Relaxed structures: LiAlSi

In LiAlSi, one Si atom in 16 was replaced by Ge, As or Sb. All runs used one cell of 48 atoms, in which the atoms and the lattice relaxed.

LiAlSi (F-43m), relaxed in N12 (VASP):
{"group": "F-43m", "cell": {"a": 5.789}, "sites": [["Al", "4b", 0, 0, 0.5], ["Li", "4a", 0, 0, 0], ["Si", "4d", 0.25, 0.25, 0.75]]}

LiAlSi (F-43m), relaxed in r2SCAN+SOC (our DFT code):
{"group": "F-43m", "cell": {"a": 5.918}, "sites": [["Al", "4b", 0, 0, 0.5], ["Li", "4a", 0, 0, 0], ["Si", "4d", 0.25, 0.25, 0.75]]}

Ge substituting for Si in LiAlSi (F-43m), 1 in 16, relaxed in r2SCAN (our DFT code):
{"group": "I-43m", "cell": {"a": 11.842}, "sites": [["Al", "8c", 0.126, 0.126, 0.126], ["Al", "24g", 0.1249, 0.1249, 0.625], ["Ge", "2a", 0, 0, 0], ["Li", "8c", 0.1249, 0.1249, 0.8751], ["Li", "24g", 0.1248, 0.3751, 0.6249], ["Si", "6b", 0, 0, 0.5], ["Si", "24g", 0.0001, 0.2502, 0.2502]]}

Ge substituting for Si in LiAlSi (F-43m), 1 in 16, relaxed in PBEsol (our DFT code):
{"group": "I-43m", "cell": {"a": 11.802}, "sites": [["Al", "8c", 0.1261, 0.1261, 0.1261], ["Al", "24g", 0.125, 0.125, 0.625], ["Ge", "2a", 0, 0, 0], ["Li", "8c", 0.1251, 0.1251, 0.8749], ["Li", "24g", 0.1248, 0.375, 0.625], ["Si", "6b", 0, 0, 0.5], ["Si", "24g", 0.0001, 0.2502, 0.2502]]}

Ge substituting for Si in LiAlSi (F-43m), 1 in 16, relaxed in N12 (VASP):
{"group": "I-43m", "cell": {"a": 11.592}, "sites": [["Al", "8c", 0.1264, 0.1264, 0.1264], ["Al", "24g", 0.1249, 0.1249, 0.6249], ["Ge", "2a", 0, 0, 0], ["Li", "8c", 0.126, 0.126, 0.874], ["Li", "24g", 0.1248, 0.3751, 0.6249], ["Si", "6b", 0, 0, 0.5], ["Si", "24g", 0.0001, 0.2503, 0.2503]]}

Ge substituting for Si in LiAlSi (F-43m), 1 in 16, relaxed in r2SCAN+SOC (our DFT code):
{"group": "I-43m", "cell": {"a": 11.842}, "sites": [["Al", "8c", 0.126, 0.126, 0.126], ["Al", "24g", 0.1249, 0.1249, 0.625], ["Ge", "2a", 0, 0, 0], ["Li", "8c", 0.1249, 0.1249, 0.8751], ["Li", "24g", 0.1248, 0.3751, 0.6249], ["Si", "6b", 0, 0, 0.5], ["Si", "24g", 0.0001, 0.2502, 0.2502]]}

As substituting for Si in LiAlSi (F-43m), 1 in 16, relaxed in r2SCAN (our DFT code):
{"group": "I-43m", "cell": {"a": 11.836}, "sites": [["Al", "8c", 0.1296, 0.1296, 0.1296], ["Al", "24g", 0.1251, 0.1251, 0.6254], ["As", "2a", 0, 0, 0], ["Li", "8c", 0.1265, 0.1265, 0.8735], ["Li", "24g", 0.124, 0.3748, 0.6252], ["Si", "6b", 0, 0, 0.5], ["Si", "24g", 0.0001, 0.2499, 0.2499]]}

As substituting for Si in LiAlSi (F-43m), 1 in 16, relaxed in PBEsol (our DFT code):
{"group": "I-43m", "cell": {"a": 11.797}, "sites": [["Al", "8c", 0.1294, 0.1294, 0.1294], ["Al", "24g", 0.1251, 0.1251, 0.6253], ["As", "2a", 0, 0, 0], ["Li", "8c", 0.1266, 0.1266, 0.8734], ["Li", "24g", 0.1242, 0.3748, 0.6252], ["Si", "6b", 0, 0, 0.5], ["Si", "24g", 0.0001, 0.25, 0.75]]}

As substituting for Si in LiAlSi (F-43m), 1 in 16, relaxed in N12 (VASP):
{"group": "I-43m", "cell": {"a": 11.584}, "sites": [["Al", "8c", 0.1295, 0.1295, 0.1295], ["Al", "24g", 0.1252, 0.3747, 0.3747], ["As", "2a", 0, 0, 0], ["Li", "8c", 0.1279, 0.1279, 0.8721], ["Li", "24g", 0.1245, 0.3747, 0.6253], ["Si", "6b", 0, 0, 0.5], ["Si", "24g", 0.0001, 0.2501, 0.7499]]}

As substituting for Si in LiAlSi (F-43m), 1 in 16, relaxed in r2SCAN+SOC (our DFT code):
{"group": "I-43m", "cell": {"a": 11.836}, "sites": [["Al", "8c", 0.1296, 0.1296, 0.1296], ["Al", "24g", 0.1251, 0.1251, 0.6254], ["As", "2a", 0, 0, 0], ["Li", "8c", 0.1265, 0.1265, 0.8735], ["Li", "24g", 0.124, 0.3748, 0.6252], ["Si", "6b", 0, 0, 0.5], ["Si", "24g", 0.0001, 0.2499, 0.2499]]}

Sb substituting for Si in LiAlSi (F-43m), 1 in 16, relaxed in r2SCAN (our DFT code):
{"group": "I-43m", "cell": {"a": 11.891}, "sites": [["Al", "8c", 0.1346, 0.1346, 0.1346], ["Al", "24g", 0.1245, 0.1245, 0.6247], ["Li", "8c", 0.1321, 0.1321, 0.8679], ["Li", "24g", 0.1233, 0.3754, 0.6246], ["Sb", "2a", 0, 0, 0], ["Si", "6b", 0, 0, 0.5], ["Si", "24g", 0.0004, 0.2513, 0.2513]]}

Sb substituting for Si in LiAlSi (F-43m), 1 in 16, relaxed in PBEsol (our DFT code):
{"group": "I-43m", "cell": {"a": 11.852}, "sites": [["Al", "8c", 0.1346, 0.1346, 0.1346], ["Al", "24g", 0.1245, 0.1245, 0.6247], ["Li", "8c", 0.1321, 0.1321, 0.8679], ["Li", "24g", 0.1235, 0.3754, 0.6246], ["Sb", "2a", 0, 0, 0], ["Si", "6b", 0, 0, 0.5], ["Si", "24g", 0.0002, 0.2514, 0.2514]]}

Sb substituting for Si in LiAlSi (F-43m), 1 in 16, relaxed in N12 (VASP):
{"group": "I-43m", "cell": {"a": 11.637}, "sites": [["Al", "8c", 0.1352, 0.1352, 0.1352], ["Al", "24g", 0.1246, 0.3753, 0.3753], ["Li", "8c", 0.1332, 0.1332, 0.8668], ["Li", "24g", 0.124, 0.3754, 0.6246], ["Sb", "2a", 0, 0, 0], ["Si", "6b", 0, 0, 0.5], ["Si", "24g", 0.0001, 0.2516, 0.7484]]}

Sb substituting for Si in LiAlSi (F-43m), 1 in 16, relaxed in r2SCAN+SOC (our DFT code):
{"group": "I-43m", "cell": {"a": 11.891}, "sites": [["Al", "8c", 0.1346, 0.1346, 0.1346], ["Al", "24g", 0.1245, 0.1245, 0.6247], ["Li", "8c", 0.1321, 0.1321, 0.8679], ["Li", "24g", 0.1233, 0.3754, 0.6246], ["Sb", "2a", 0, 0, 0], ["Si", "6b", 0, 0, 0.5], ["Si", "24g", 0.0004, 0.2513, 0.2513]]}
